Relaxed structures: Tl3AsSe3

Films of Tl3AsSe3 with (11-20) faces were cut to different thicknesses. Each has the bulk's composition, and bare surfaces. The in-plane lattice was held at the bulk's, and all atoms relaxed.

Tl3AsSe3 (R3m), relaxed in PBEsol (GPAW):
{"group": "R3m", "cell": {"a": 9.734, "c": 7.071}, "sites": [["As", "3a", 0, 0, 0.5415], ["Se", "9b", 0.2052, 0.4104, 0.3609], ["Tl", "9b", 0.2057, 0.4114, 0.8003]]}

The (11-20) surface of Tl3AsSe3 (R3m), 4.9 Å film, relaxed in PBEsol (GPAW):
7
Lattice="7.0723 0 0 -2.3574 5.6192 0 0 0 16.7643" pbc="T T F"
Tl 4.326 5.465 5.848
Se 5.079 2.5 6.532
Se 1.094 0.136 8.382
Tl 4.208 0.294 8.382
As -0.714 3.308 8.382
Se 5.079 2.5 10.232
Tl 4.326 5.465 10.916

The (11-20) surface of Tl3AsSe3 (R3m), 9.8 Å film, relaxed in PBEsol (GPAW):
14
Lattice="7.0723 0 0 -2.3574 5.6192 0 0 0 21.6542" pbc="T T F"
Tl 0.943 1.661 6.551
Se 3.93 1.79 6.64
As 5.482 2.717 8.186
Tl 1.794 4.935 8.318
Se 4.87 5.055 8.425
Se 4.72 1.741 10.245
Tl 1.659 1.768 10.262
Se 0.005 4.551 11.409
Tl 4.016 4.578 11.392
Se 2.513 2.245 13.229
Tl -0.564 2.125 13.336
As 0.767 5.526 13.468
Se -0.785 4.6 15.014
Tl 3.301 4.471 15.104

The (11-20) surface of Tl3AsSe3 (R3m), 14.7 Å film, relaxed in PBEsol (GPAW):
21
Lattice="7.0723 0 0 -2.3574 5.6192 0 0 0 26.5442" pbc="T T F"
Tl 0.845 1.638 6.513
Se 3.82 1.775 6.658
As 5.41 2.717 8.157
Tl 1.695 4.923 8.34
Se 4.789 5.051 8.386
Se 4.72 1.742 10.247
Tl 1.612 1.747 10.252
Tl 3.845 4.562 11.341
Se -0.157 4.575 11.42
Tl -0.643 2.157 13.272
Se 2.516 2.23 13.272
As 1.014 5.585 13.272
Se -0.157 4.575 15.124
Tl 3.845 4.562 15.203
Tl 1.612 1.747 16.292
Se 4.72 1.742 16.298
Tl 1.695 4.923 18.204
Se 4.789 5.051 18.159
As 5.41 2.717 18.387
Se 3.82 1.775 19.886
Tl 0.845 1.638 20.032
